HfTaNb2C4 (R-3m)

HfTaNb2C4 was built from ZrTaNb2C4 (R-3m; itself made from ZrNb3C4 by substitution) by replacing Zr by Hf.

The geometry is from r2SCAN (VASP, 520 eV cutoff) under symmetry constraints. Values from PBEsol (Quantum ESPRESSO) and the machine-learned potential SevenNet-l3i5 follow a separate relaxation.

Computing times, on virtual CPUs of a shared Intel Xeon server
Method | k-points | One run
r2SCAN (VASP) | 13×13×13 | not given
PBEsol (Quantum ESPRESSO) | 13×13×13 | 3.9 min on 8 CPUs
LAK (VASP) | 13×13×13 | not given
SevenNet-l3i5 | n/a | under 1 s on 1 CPU
One run is the wall time to compute the 8-atom cell from scratch, at fixed geometry with those k-points, plus any analysis of its bands, orbitals and charges, which differs between methods.

The formation energy's elemental references include diamond-cubic C. The density of states is a broadened average over interpolated bands, and can be 20% or more from the value at the Fermi level itself.

The crystal is trigonal (R-3m). Its primitive cell in POSCAR format:
HfTaNb2C4
1.0
-3.1899 0 0
1.5949 -2.7625 0
1.5949 0.9208 10.4295
C Hf Nb Ta
4 1 2 1
Direct
0.7533 0.3767 0.13
0.2524 0.1262 0.3786
0.2467 0.6233 0.87
0.7476 0.8738 0.6214
0 0 0
0.4973 0.2487 0.746
0.5027 0.7513 0.254
0 0.5 0.5

Formation energy (eV/atom): r2SCAN gives −0.842, PBEsol gives −0.757, SevenNet-l3i5 gives −0.693
Volume per atom (Å³): r2SCAN gives 11.49, PBEsol gives 11.26, SevenNet-l3i5 gives 11.65
Bulk modulus (GPa): SevenNet-l3i5 gives 280
Density of states at E_F (states/eV per atom): r2SCAN gives 0.30, PBEsol gives 0.31

It has no band gap in r2SCAN.

At 0 K, SevenNet-l3i5 finds no imaginary vibration in a supercell of 32 atoms.